Relaxed structures: Mg2Ni

In Mg2Ni, every Ni atom was replaced by Co, Cu or Pt. Each began in the structure of Mg2Ni, and the atoms and the lattice relaxed within its symmetry.

Mg2Pt (P6222), held on the lattice of Mg2Ni, relaxed in PBEsol (VASP):
{"group": "P6_222", "cell": {"a": 5.142, "c": 13.075}, "sites": [["Mg", "6f", 0, 0.5, 0.5537], ["Mg", "6i", 0.1666, 0.3333, 0], ["Pt", "3b", 0, 0, "1/6"], ["Pt", "3d", 0, 0.5, "1/6"]]}
